Relaxed structures: PbSnSeTe

In PbSnSeTe, one Sn atom in 7 was replaced by In, Sb or Bi. All runs used one cell of 28 atoms, in which the atoms and the lattice relaxed.

PbSnSeTe (R3m), relaxed in PBE (VASP) (doubtful: this method may have relaxed the cell to another structure than the given one):
{"group": "R3m", "cell": {"a": 4.459, "c": 22.466}, "sites": [["Pb", "3a", 0, 0, 0.9888], ["Se", "3a", 0, 0, 0.2538], ["Sn", "3a", 0, 0, 0.5], ["Te", "3a", 0, 0, 0.7574]]}

In substituting for Sn in PbSnSeTe (R3m), 1 in 7, relaxed in PBE (VASP) (doubtful: the cells may differ in a second way, such as a distortion that only some of them made, so their differences needn't come from the stated change):
{"group": "R3", "cell": {"a": 11.802, "c": 21.954}, "sites": [["In", "3a", 0, 0, 0.793], ["Pb", "3a", 0, 0, 0.2792], ["Pb", "9b", 0.0428, 0.2392, 0.9472], ["Pb", "9b", 0.1397, 0.7119, 0.2784], ["Se", "3a", 0, 0, 0.5343], ["Se", "9b", 0.0458, 0.2368, 0.2009], ["Se", "9b", 0.1408, 0.7169, 0.5347], ["Sn", "9b", 0.0506, 0.2391, 0.4567], ["Sn", "9b", 0.1451, 0.7173, 0.7895], ["Te", "3a", 0, 0, 0.0393], ["Te", "9b", 0.0487, 0.2404, 0.705], ["Te", "9b", 0.142, 0.7134, 0.0391]]}

Sb substituting for Sn in PbSnSeTe (R3m), 1 in 7, relaxed in PBE (VASP) (doubtful: the cells may differ in a second way, such as a distortion that only some of them made, so their differences needn't come from the stated change):
{"group": "R3", "cell": {"a": 11.795, "c": 22.227}, "sites": [["Pb", "3a", 0, 0, 0.4376], ["Pb", "9b", 0.0481, 0.8086, 0.1047], ["Pb", "9b", 0.1447, 0.4287, 0.4387], ["Sb", "3a", 0, 0, 0.9277], ["Se", "3a", 0, 0, 0.177], ["Se", "9b", 0.0437, 0.8131, 0.8453], ["Se", "9b", 0.1439, 0.4279, 0.1776], ["Sn", "9b", 0.0447, 0.8089, 0.5924], ["Sn", "9b", 0.1446, 0.4309, 0.9257], ["Te", "3a", 0, 0, 0.6733], ["Te", "9b", 0.0494, 0.8106, 0.3395], ["Te", "9b", 0.1477, 0.437, 0.6708]]}

Bi substituting for Sn in PbSnSeTe (R3m), 1 in 7, relaxed in PBE (VASP) (doubtful: the cells may differ in a second way, such as a distortion that only some of them made, so their differences needn't come from the stated change):
{"group": "R3", "cell": {"a": 11.82, "c": 22.202}, "sites": [["Bi", "3a", 0, 0, 0.7885], ["Pb", "3a", 0, 0, 0.2766], ["Pb", "9b", 0.0508, 0.239, 0.9429], ["Pb", "9b", 0.1448, 0.7169, 0.2773], ["Se", "3a", 0, 0, 0.5369], ["Se", "9b", 0.0492, 0.2385, 0.203], ["Se", "9b", 0.1464, 0.712, 0.5359], ["Sn", "9b", 0.0457, 0.2353, 0.4553], ["Sn", "9b", 0.142, 0.7105, 0.7885], ["Te", "3a", 0, 0, 0.0407], ["Te", "9b", 0.0457, 0.2353, 0.7084], ["Te", "9b", 0.1433, 0.7148, 0.0412]]}
